Relaxed structures: SrCoAsO6

One point defect at a time was put into SrCoAsO6: Co interstitial; F interstitial. The perfect cell has 27 atoms. Its lattice was held, and the atoms relaxed.

A neutral Co interstitial in SrCoAsO6 (P312), 27-atom cell, spin-polarized, relaxed in HSE06:
{"group": "R32", "cell": {"a": 8.413, "c": 16.232}, "sites": [["As", "9e", 0, 0.6622, 0.5], ["Co", "3b", 0, 0, 0.5], ["Co", "9e", 0, 0.3375, 0.5], ["O", "18f", 0.0763, 0.5416, 0.5654], ["O", "18f", 0.0782, 0.541, 0.8928], ["O", "18f", 0.1079, 0.5552, 0.2265], ["Sr", "3a", 0, 0, 0], ["Sr", "6c", 0, 0, 0.3183]]}

A neutral Co interstitial in SrCoAsO6 (P312), 27-atom cell, spin-polarized, relaxed in PBEsol:
{"group": "R32", "cell": {"a": 8.422, "c": 16.217}, "sites": [["As", "9e", 0, 0.6601, 0.5], ["Co", "3b", 0, 0, 0.5], ["Co", "9e", 0, 0.3354, 0.5], ["O", "18f", 0.0781, 0.5402, 0.5662], ["O", "18f", 0.0828, 0.5428, 0.8932], ["O", "18f", 0.1101, 0.5553, 0.2266], ["Sr", "3a", 0, 0, 0], ["Sr", "6c", 0, 0, 0.3198]]}

A neutral Co interstitial in SrCoAsO6 (P312), 27-atom cell, spin-polarized, relaxed in r2SCAN:
{"group": "R32", "cell": {"a": 8.424, "c": 16.269}, "sites": [["As", "9d", 0, 0.6618, 0], ["Co", "3a", 0, 0, 0], ["Co", "9d", 0, 0.3375, 0], ["O", "18f", 0.0773, 0.5422, 0.0658], ["O", "18f", 0.0785, 0.5413, 0.3934], ["O", "18f", 0.1083, 0.5552, 0.7268], ["Sr", "3b", 0, 0, 0.5], ["Sr", "6c", 0, 0, 0.1809]]}

A neutral Co interstitial in SrCoAsO6 (P312), 27-atom cell, spin-polarized, relaxed in r2SCAN+rVV10:
{"group": "R32", "cell": {"a": 8.404, "c": 16.163}, "sites": [["As", "9d", 0, 0.6618, 0], ["Co", "3a", 0, 0, 0], ["Co", "9d", 0, 0.3374, 0], ["O", "18f", 0.0774, 0.5421, 0.0662], ["O", "18f", 0.0781, 0.541, 0.394], ["O", "18f", 0.108, 0.555, 0.7272], ["Sr", "3b", 0, 0, 0.5], ["Sr", "6c", 0, 0, 0.1808]]}

A neutral F interstitial in SrCoAsO6 (P312), 27-atom cell, spin-polarized, relaxed in HSE06:
28
Lattice="2.4285 4.2064 -5.4107 2.4285 -4.2064 -5.4107 -4.8571 0 -5.4107" pbc="T T T"
O -1.547 0.003 -12.572
O 2.97 -0.048 -12.636
O -1.352 2.586 -12.558
F -1.393 -2.694 -12.455
Sr 0.333 -0.055 -10.925
O -0.87 -1.711 -9.358
O -0.728 1.468 -9.304
O -2.932 -0.022 -9.243
O 2.077 0.02 -9.156
O 1.695 2.556 -9.193
O -3.149 -2.672 -9.113
O 1.499 -2.543 -8.983
As -0.066 -3.028 -8.415
As -2.168 1.305 -8.339
Co -2.277 -1.447 -8.247
Co 0.183 2.695 -8.239
Co 2.658 -1.333 -8.109
As 2.572 1.404 -8.102
O -1.726 -0.068 -7.252
O -1.258 -2.57 -7.207
O -1.412 2.449 -7.221
O 1.106 1.58 -7.094
O 1.174 -1.157 -6.989
O 1.208 -1.925 -5.973
Sr 2.384 4.053 -5.542
Sr -0.126 0.231 -5.343
O -2.897 -0.142 -4.019
O 1.614 2.467 -3.779

A neutral F interstitial in SrCoAsO6 (P312), 27-atom cell, spin-polarized, relaxed in PBEsol:
28
Lattice="2.4313 4.2111 -5.4058 2.4313 -4.2111 -5.4058 -4.8625 0 -5.4058" pbc="T T T"
O 2.981 -0.065 -12.608
O -1.515 0.007 -12.562
O -1.361 2.637 -12.562
F -1.393 -2.681 -12.41
Sr 0.331 -0.053 -10.917
O -0.836 -1.682 -9.345
O -2.923 -0.031 -9.266
O -0.725 1.492 -9.309
O 1.679 2.555 -9.215
O -3.152 -2.703 -9.15
O 2.033 -0.007 -9.139
O 1.543 -2.594 -8.96
As -0.069 -3.016 -8.398
As -2.191 1.306 -8.322
Co -2.279 -1.431 -8.233
Co 0.18 2.69 -8.229
Co 2.634 -1.34 -8.079
As 2.621 1.407 -8.133
O -1.291 -2.586 -7.186
O -1.698 -0.043 -7.225
O -1.401 2.484 -7.213
O 1.106 1.596 -7.095
O 1.189 -1.155 -6.961
O 1.12 -2.006 -5.981
Sr 2.384 4.075 -5.518
Sr -0.108 0.216 -5.338
O -2.889 -0.151 -4.019
O 1.6 2.484 -3.78

A neutral F interstitial in SrCoAsO6 (P312), 27-atom cell, spin-polarized, relaxed in r2SCAN:
28
Lattice="2.4318 4.212 -5.423 2.4318 -4.212 -5.423 -4.8635 0 -5.423" pbc="T T T"
O 2.973 -0.047 -12.66
O -1.544 -0.006 -12.583
O -1.356 2.604 -12.582
F -1.397 -2.703 -12.474
Sr 0.346 -0.051 -10.95
O -0.863 -1.705 -9.392
O -2.927 -0.025 -9.277
O -0.727 1.466 -9.323
O 2.066 0.017 -9.175
O 1.693 2.563 -9.223
O -3.165 -2.696 -9.14
O 1.514 -2.563 -9.006
As -0.067 -3.025 -8.444
As -2.176 1.306 -8.354
Co -2.279 -1.446 -8.261
Co 0.189 2.702 -8.258
Co 2.656 -1.338 -8.119
As 2.595 1.404 -8.127
O -1.719 -0.057 -7.258
O -1.263 -2.57 -7.222
O -1.416 2.465 -7.238
O 1.118 1.584 -7.104
O 1.163 -1.163 -7.014
O 1.18 -1.95 -5.987
Sr 2.375 4.074 -5.543
Sr -0.112 0.234 -5.36
O -2.9 -0.142 -4.037
O 1.611 2.47 -3.791

A neutral F interstitial in SrCoAsO6 (P312), 27-atom cell, spin-polarized, relaxed in r2SCAN+rVV10:
28
Lattice="2.4261 4.2021 -5.3876 2.4261 -4.2021 -5.3876 -4.8522 0 -5.3876" pbc="T T T"
O 2.964 -0.045 -12.57
O -1.543 -0.007 -12.486
O -1.352 2.603 -12.493
F -1.39 -2.7 -12.388
Sr 0.354 -0.052 -10.88
O -0.861 -1.697 -9.341
O -0.726 1.465 -9.274
O -2.926 -0.029 -9.228
O 1.692 2.555 -9.168
O -3.152 -2.702 -9.076
O 2.059 0.016 -9.116
O 1.514 -2.555 -8.953
As -0.066 -3.014 -8.39
As -2.175 1.303 -8.306
Co -2.275 -1.442 -8.209
Co 0.187 2.696 -8.206
Co 2.649 -1.336 -8.062
As 2.59 1.4 -8.068
O -1.258 -2.557 -7.166
O -1.713 -0.055 -7.21
O -1.414 2.462 -7.191
O 1.154 -1.168 -6.967
O 1.112 1.58 -7.049
O 1.187 -1.944 -5.932
Sr 2.367 4.064 -5.505
Sr -0.119 0.233 -5.329
O -2.888 -0.141 -4.021
O 1.604 2.466 -3.774
